Relaxed structures: YRhZn

One point defect at a time was put into YRhZn: Y-on-Zn antisite; Zn-on-Y antisite; Rh-on-Y antisite. The perfect cell has 27 atoms. Its lattice was held, and the atoms relaxed.

YRhZn (P31m), relaxed in r2SCAN:
{"group": "P31m", "cell": {"a": 7.1, "c": 3.864}, "sites": [["Rh", "1a", 0, 0, 0.0003], ["Rh", "2b", "1/3", "2/3", 0.4996], ["Y", "3c", 0, 0.4072, 0.0001], ["Zn", "3c", 0, 0.7545, 0.5001]]}

YRhZn (P31m), relaxed in PBEsol:
{"group": "P31m", "cell": {"a": 7.039, "c": 3.833}, "sites": [["Rh", "1a", 0, 0, 0.9996], ["Rh", "2b", "1/3", "2/3", 0.5003], ["Y", "3c", 0, 0.5929, 0], ["Zn", "3c", 0, 0.247, 0.4999]]}

A neutral Y-on-Zn antisite in YRhZn (P31m), 27-atom cell, relaxed in r2SCAN:
27
Lattice="3.5501 -6.149 -3.8643 -7.1003 0 -3.8643 3.5501 6.149 -3.8643" pbc="T T T"
Rh 0.013 0 -11.429
Y -1.461 -2.507 -7.766
Rh -0.025 0 -7.772
Y -1.461 2.507 -7.766
Y 2.768 0 -7.69
Zn 0.868 -1.551 -5.858
Zn 0.868 1.551 -5.858
Zn -2.689 -4.559 -5.773
Rh 0.015 -4.087 -5.827
Rh 3.522 -2.079 -5.805
Rh -3.507 -1.984 -5.765
Zn -1.729 0 -5.781
Zn 5.246 0 -5.832
Rh -3.507 1.984 -5.765
Rh 3.522 2.079 -5.805
Rh 0.015 4.087 -5.827
Zn -2.689 4.559 -5.773
Rh 0.089 0 -3.965
Y -1.402 -2.586 -3.937
Y -4.332 0 -3.878
Y 2.892 0 -3.878
Y -1.402 2.586 -3.937
Y 2.115 -3.507 -3.765
Y 2.115 3.507 -3.765
Zn 0.89 -1.492 -1.892
Y -1.625 0 -1.912
Zn 0.89 1.492 -1.892

A neutral Y-on-Zn antisite in YRhZn (P31m), 27-atom cell, relaxed in PBEsol:
27
Lattice="3.5196 -6.0961 -3.8326 -7.0391 0 -3.8326 3.5196 6.0961 -3.8326" pbc="T T T"
Rh 0.006 0 -11.344
Y -1.449 -2.484 -7.696
Rh -0.027 0 -7.702
Y -1.449 2.484 -7.696
Y 2.755 0 -7.626
Rh 0.013 -4.055 -5.78
Rh 3.496 -2.066 -5.756
Zn 0.872 -1.546 -5.81
Zn 5.199 0 -5.773
Zn 0.872 1.546 -5.81
Rh 3.496 2.066 -5.756
Rh 0.013 4.055 -5.78
Zn -2.657 -4.522 -5.722
Rh -3.488 -1.976 -5.718
Zn -1.73 0 -5.735
Rh -3.488 1.976 -5.718
Zn -2.657 4.522 -5.722
Y -1.388 -2.556 -3.907
Rh 0.086 0 -3.933
Y -1.388 2.556 -3.907
Y -4.289 0 -3.849
Y 2.87 0 -3.845
Y 2.096 -3.487 -3.738
Y 2.096 3.487 -3.738
Zn 0.883 -1.482 -1.88
Y -1.626 0 -1.904
Zn 0.883 1.482 -1.88

A neutral Zn-on-Y antisite in YRhZn (P31m), 27-atom cell, relaxed in r2SCAN:
27
Lattice="3.5501 -6.149 -3.8643 -7.1003 0 -3.8643 3.5501 6.149 -3.8643" pbc="T T T"
Zn -1.637 0 -9.586
Zn 0.788 -1.494 -9.505
Zn 0.788 1.494 -9.505
Y 2.864 0 -7.65
Y -1.49 -2.618 -7.639
Y -1.49 2.618 -7.639
Rh -0.044 0 -7.488
Rh -0.013 -4.398 -5.912
Rh -0.013 4.398 -5.912
Rh 3.612 -2.144 -5.794
Zn 0.912 -1.751 -5.832
Zn -1.95 0 -5.763
Zn 0.912 1.751 -5.832
Rh 3.612 2.144 -5.794
Rh -3.656 -1.982 -5.735
Rh -3.656 1.982 -5.735
Rh 0.068 0 -4.097
Zn -4.21 0 -3.976
Y 2.886 0 -3.96
Y 2.114 -3.729 -3.877
Y -1.444 -2.465 -3.928
Y -1.444 2.465 -3.928
Y 2.114 3.729 -3.877
Rh -6.866 0 -3.804
Zn 0.852 -1.428 -2.02
Zn -1.563 0 -1.972
Zn 0.852 1.428 -2.02

A neutral Zn-on-Y antisite in YRhZn (P31m), 27-atom cell, relaxed in PBEsol:
27
Lattice="3.5196 -6.0961 -3.8326 -7.0391 0 -3.8326 3.5196 6.0961 -3.8326" pbc="T T T"
Zn -1.633 0 -9.506
Zn 0.789 -1.474 -9.426
Zn 0.789 1.474 -9.426
Y -1.477 -2.588 -7.576
Y 2.841 0 -7.582
Y -1.477 2.588 -7.576
Rh -0.052 0 -7.409
Rh -0.019 -4.35 -5.861
Rh -0.019 4.35 -5.861
Zn 0.911 -1.748 -5.777
Zn 0.911 1.748 -5.777
Rh 3.583 -2.111 -5.746
Rh -3.619 -1.999 -5.693
Zn -1.953 0 -5.697
Rh -3.619 1.999 -5.693
Rh 3.583 2.111 -5.746
Rh 0.063 0 -4.068
Zn -4.175 0 -3.957
Y -1.426 -2.449 -3.896
Y 2.861 0 -3.912
Y -1.426 2.449 -3.896
Y 2.1 -3.703 -3.848
Rh -6.817 0 -3.788
Y 2.1 3.703 -3.848
Zn 0.853 -1.43 -2.012
Zn -1.563 0 -1.968
Zn 0.853 1.43 -2.012

A neutral Rh-on-Y antisite in YRhZn (P31m), 27-atom cell, relaxed in r2SCAN:
27
Lattice="3.5501 -6.149 -3.8643 -7.1003 0 -3.8643 3.5501 6.149 -3.8643" pbc="T T T"
Zn 0.838 -1.409 -9.576
Zn -1.655 0 -9.562
Zn 0.838 1.409 -9.576
Y 2.944 0 -7.653
Rh 7.083 0 -7.73
Y -1.45 -2.584 -7.632
Y -1.45 2.584 -7.632
Rh -0.031 0 -7.449
Rh -0.012 -4.34 -5.929
Rh -0.012 4.34 -5.929
Rh 3.605 -2.147 -5.752
Zn 0.941 -1.711 -5.791
Zn 0.941 1.711 -5.791
Rh 3.605 2.147 -5.752
Rh -3.584 -2.106 -5.735
Zn -1.993 0 -5.66
Rh -3.584 2.106 -5.735
Rh -4.478 0 -4.291
Rh 0.055 0 -4.046
Y -1.412 -2.517 -3.934
Y 2.911 0 -3.885
Y -1.412 2.517 -3.934
Y 2.11 -3.712 -3.85
Y 2.11 3.712 -3.85
Zn 0.923 -1.409 -1.962
Zn -1.655 0 -2.044
Zn 0.923 1.409 -1.962

A neutral Rh-on-Y antisite in YRhZn (P31m), 27-atom cell, relaxed in PBEsol:
27
Lattice="3.5196 -6.0961 -3.8326 -7.0391 0 -3.8326 3.5196 6.0961 -3.8326" pbc="T T T"
Zn 0.842 -1.401 -9.507
Zn -1.659 0 -9.489
Zn 0.842 1.401 -9.507
Rh 7.011 0 -7.674
Y -1.439 -2.556 -7.576
Y 2.919 0 -7.606
Y -1.439 2.556 -7.576
Rh -0.039 0 -7.395
Rh -0.013 -4.285 -5.89
Rh -0.013 4.285 -5.89
Zn 0.936 -1.701 -5.751
Zn 0.936 1.701 -5.751
Rh -3.559 -2.081 -5.684
Rh 3.576 -2.119 -5.712
Rh -3.559 2.081 -5.684
Rh 3.576 2.119 -5.712
Zn -1.987 0 -5.597
Rh -4.429 0 -4.142
Rh 0.065 0 -4.015
Y -1.395 -2.495 -3.907
Y -1.395 2.495 -3.907
Y 2.094 -3.675 -3.821
Y 2.888 0 -3.848
Y 2.094 3.675 -3.821
Zn -1.654 0 -2.044
Zn 0.92 -1.406 -1.942
Zn 0.92 1.406 -1.942
